Relaxed structures: PdGeS2Se

In PdGeS2Se, one S atom in 12 (2-fold site) was replaced by Cl or Br. All runs used one cell of 30 atoms, in which the atoms and the lattice relaxed.

Cl substituting for S (2-fold site) in PdGeS2Se (C2/m), 1 in 12, relaxed in r2SCAN+rVV10:
30
Lattice="7.1365 5.2897 -0.1056 -7.1365 5.2897 0.1056 -2.71 0 8.979" pbc="T T T"
S 5.22 5.29 0.244
S -1.942 3.53 0.352
S -1.942 7.049 0.352
Ge -1.728 1.765 1.733
Ge -1.713 5.29 1.737
Ge -1.728 8.814 1.733
Se 0.469 1.762 2.633
Se 0.477 5.29 2.648
Se 0.469 8.817 2.633
S 3.686 3.531 3.034
S 3.686 7.048 3.034
S -3.431 5.29 3.151
Pd 0.389 3.523 4.339
Pd 0.389 7.057 4.339
Pd -6.769 5.29 4.433
Pd 4.052 5.29 4.554
Pd -3.091 3.521 4.664
Pd -3.091 7.058 4.664
S 0.759 5.29 5.86
S -6.376 3.544 5.965
S -6.376 7.036 5.965
Se -3.205 1.753 6.363
Se -3.184 5.29 6.359
Se -3.205 8.826 6.363
Ge -1.004 1.928 7.153
Ge -0.98 5.29 7.243
Ge -1.004 8.651 7.153
S -0.772 3.544 8.65
Cl -7.938 5.29 8.68
S -0.772 7.035 8.65

Cl substituting for S (2-fold site) in PdGeS2Se (C2/m), 1 in 12, relaxed in rVV10:
30
Lattice="7.2414 5.4234 -0.1272 -7.2414 5.4234 0.1272 -2.7777 0 8.9372" pbc="T T T"
S 5.311 5.423 0.134
S -1.967 3.614 0.26
S -1.967 7.233 0.26
Ge -1.741 1.809 1.665
Ge -1.726 5.423 1.659
Ge -1.741 9.038 1.665
Se 0.512 1.806 2.602
Se 0.518 5.423 2.615
Se 0.512 9.041 2.602
S 3.73 3.621 2.971
S 3.73 7.226 2.971
S -3.485 5.423 3.107
Pd 0.404 3.612 4.316
Pd 0.404 7.235 4.316
Pd -6.859 5.423 4.436
Pd 4.072 5.423 4.505
Pd -3.173 3.612 4.633
Pd -3.173 7.235 4.633
S 0.753 5.423 5.848
S -6.495 3.628 5.973
S -6.495 7.219 5.973
Se -3.328 1.802 6.336
Se -3.294 5.423 6.34
Se -3.328 9.045 6.336
Ge -1.056 1.965 7.212
Ge -1.056 8.882 7.212
Ge -1.03 5.423 7.268
S -0.81 3.662 8.702
S -0.81 7.185 8.702
Cl -8.078 5.423 8.809

Br substituting for S (2-fold site) in PdGeS2Se (C2/m), 1 in 12, relaxed in r2SCAN+rVV10:
30
Lattice="7.1481 5.302 -0.1321 -7.1481 5.302 0.1321 -2.7452 0 9.0394" pbc="T T T"
S 5.224 5.302 0.244
S -1.921 3.537 0.376
S -1.921 7.067 0.376
Ge -1.725 1.769 1.757
Ge -1.696 5.302 1.759
Ge -1.725 8.835 1.757
Se 0.468 1.768 2.673
Se 0.492 5.302 2.678
Se 0.468 8.836 2.673
S 3.695 3.537 3.025
S 3.695 7.067 3.025
S -3.421 5.302 3.168
Pd 0.376 3.534 4.37
Pd 0.376 7.07 4.37
Pd -6.799 5.302 4.494
Pd 4.04 5.302 4.547
Pd -3.112 3.529 4.683
Pd -3.112 7.075 4.683
S 0.73 5.302 5.891
S -6.428 3.547 6.026
S -6.428 7.056 6.026
Se -3.252 1.761 6.381
Se -3.22 5.302 6.374
Se -3.252 8.843 6.381
Ge -1.052 1.95 7.176
Ge -1.052 8.654 7.176
Ge -1.018 5.302 7.263
S -0.812 3.566 8.672
S -0.812 7.038 8.672
Br -7.981 5.302 8.897

Br substituting for S (2-fold site) in PdGeS2Se (C2/m), 1 in 12, relaxed in rVV10:
30
Lattice="7.2634 5.4217 -0.1304 -7.2634 5.4217 0.1304 -2.788 0 9.0006" pbc="T T T"
S 5.313 5.422 0.154
S -1.954 3.613 0.277
S -1.954 7.231 0.277
Ge -1.747 1.81 1.687
Ge -1.704 5.422 1.68
Ge -1.747 9.033 1.687
Se 0.504 1.819 2.636
Se 0.537 5.422 2.639
Se 0.504 9.024 2.636
S 3.739 3.611 2.984
S 3.739 7.233 2.984
S -3.465 5.422 3.133
Pd 0.409 3.619 4.352
Pd 0.409 7.225 4.352
Pd -6.866 5.422 4.458
Pd 4.056 5.422 4.514
Pd -3.188 3.611 4.658
Pd -3.188 7.232 4.658
S 0.762 5.422 5.888
S -6.511 3.628 6.002
S -6.511 7.216 6.002
Se -3.363 1.801 6.354
Se -3.291 5.422 6.367
Se -3.363 9.042 6.354
Ge -1.073 1.953 7.232
Ge -1.073 8.89 7.232
Ge -1.029 5.422 7.296
S -0.827 3.659 8.724
S -0.827 7.184 8.724
Br -8.11 5.422 9.068
